Relaxed structures: Pb2HfNbO6

Biaxial strain was applied to Pb2HfNbO6 in the (110) plane. Positive strain is tensile. Indices refer to the conventional cell of the ordered crystal (P4/mmm). On the cubic axes of the simpler crystal in which Nb and Hf aren't told apart, (110) is of the type {100}. The atoms and the rest of the lattice relaxed, so that the only stress is the imposed one.

Pb2HfNbO6 (P4/mmm), -1.2% biaxial strain in the (110) plane, relaxed in PBEsol (VASP):
{"group": "Cmmm", "cell": {"a": 8.049, "b": 8.214, "c": 4.027}, "sites": [["Hf", "2c", 0, 0.5, 0.5], ["Nb", "2d", 0, 0, 0.5], ["O", "2a", 0, 0, 0], ["O", "2b", 0, 0.5, 0], ["O", "4h", 0.2457, 0, 0.5], ["O", "4j", 0, 0.2464, 0.5], ["Pb", "4e", 0.25, 0.25, 0]]}

Pb2HfNbO6 (P4/mmm), +1.2% biaxial strain in the (110) plane, relaxed in PBEsol (VASP):
{"group": "Cmmm", "cell": {"a": 8.087, "b": 8.245, "c": 4.124}, "sites": [["Hf", "2c", 0, 0.5, 0.5], ["Nb", "2d", 0, 0, 0.5], ["O", "2a", 0, 0, 0], ["O", "2b", 0, 0.5, 0], ["O", "4h", 0.2456, 0, 0.5], ["O", "4j", 0, 0.2463, 0.5], ["Pb", "4e", 0.25, 0.25, 0]]}

Pb2HfNbO6 (P4/mmm), +2.4% biaxial strain in the (110) plane, relaxed in PBEsol (VASP):
{"group": "Cmmm", "cell": {"a": 8.03, "b": 8.342, "c": 4.173}, "sites": [["Hf", "2c", 0, 0.5, 0.5], ["Nb", "2d", 0, 0, 0.5], ["O", "2a", 0, 0, 0], ["O", "2b", 0, 0.5, 0], ["O", "4h", 0.2452, 0, 0.5], ["O", "4j", 0, 0.2467, 0.5], ["Pb", "4e", 0.25, 0.25, 0]]}

Pb2HfNbO6 (P4/mmm), +2.4% biaxial strain in the (110) plane, other dimensions held, relaxed in PBEsol (VASP):
{"group": "Cmmm", "cell": {"a": 8.147, "b": 8.342, "c": 4.173}, "sites": [["Hf", "2c", 0, 0.5, 0.5], ["Nb", "2d", 0, 0, 0.5], ["O", "2a", 0, 0, 0], ["O", "2b", 0, 0.5, 0], ["O", "4h", 0.2453, 0, 0.5], ["O", "4j", 0, 0.2462, 0.5], ["Pb", "4e", 0.25, 0.25, 0]]}
